Crystal record: Mn2InAl (P4/mmm)

Mn2InAl was built from Ti2InGa (P4/mmm) by replacing Ti by Mn, then replacing Ga by Al.

Method
PBEsol: plane-wave DFT (our DFT code), gave the structure
HSE06: hybrid DFT (our DFT code), relaxed for itself
PET-OMat-S: machine-learned potential, relaxed for itself
r2SCAN: meta-GGA DFT (our DFT code), relaxed for itself

Computing times, on virtual CPUs of a shared AMD EPYC server
Method | k-points | One run
PBEsol (our DFT code) | 13×13×5 | 25 s on 1 CPU
r2SCAN (our DFT code) | 13×13×5 | 28 s on 1 CPU
SCAN+rVV10 (VASP) | 13×13×5 | not given
HSE06 (our DFT code) | 11×11×4 | 44 s on 6 CPUs
PET-OMat-S | n/a | under 1 s on 1 CPU
PBEsol+DMFT (w2dynamics) | 18×18×8 | not given
One run is the wall time to compute the 4-atom cell from scratch, at fixed geometry with those k-points, plus any analysis of its bands, orbitals and charges, which differs between methods. DMFT's k-points and times are for primitive cells, which can have fewer atoms, and one run covers its bands and all the iterations of its loop.

The formation energy's elemental references include antiferromagnetic fcc Mn. HSE06 tends to make a metal's bands too wide and its moments too large, so a GGA is often nearer to measurement. The density of states is a broadened average over interpolated bands, and can be 20% or more from the value at the Fermi level itself. Bulk Mn2InAl was computed with parallel spins. At its relaxed geometry under PBEsol, the lower of two antiparallel starts ends about 20 meV per magnetic atom higher, and no other order was tried.

Structure
The crystal is tetragonal (P4/mmm). Its primitive cell in POSCAR format:
Mn2InAl
1.0
2.819 0 0
0 2.819 0
0 0 7.2347
Mn Al In
2 1 1
Direct
0 0 0.2759
0 0 0.7241
0.5 0.5 0.5
0.5 0.5 0

Properties
Property | PBEsol | HSE06 | PET-OMat-S | r2SCAN
Formation energy (eV/atom) | 0.016 | n/a | −0.027 | n/a
Spin moment per atom (μB) | 1.20 | 2.04 | n/a | 1.72
Volume per atom (Å³) | 14.37 | n/a | 15.10 | n/a
Bulk modulus (GPa) | 132 | n/a | 93 | n/a
Density of states at E_F (states/eV per atom) | 0.42 | 0.36 | n/a | 0.69
Shear modulus (GPa) | 76 | n/a | 65 | n/a

It has no band gap in PBEsol, and the states at the Fermi level are mainly Mn d. It has none in HSE06 either. Dynamical mean-field theory (PBEsol+DMFT in w2dynamics; U = 6 eV and J = 0.76 eV on Mn d) describes the paramagnet at 600 K. Such results depend on U and J. The paramagnet is a bad metal, in which d electrons of Mn scatter too strongly to form quasiparticles, so it has no mass enhancement. It has unscreened d moments of up to 2.7 μB.

Stability
At 0 K, PBEsol finds no imaginary vibration at the zone centre.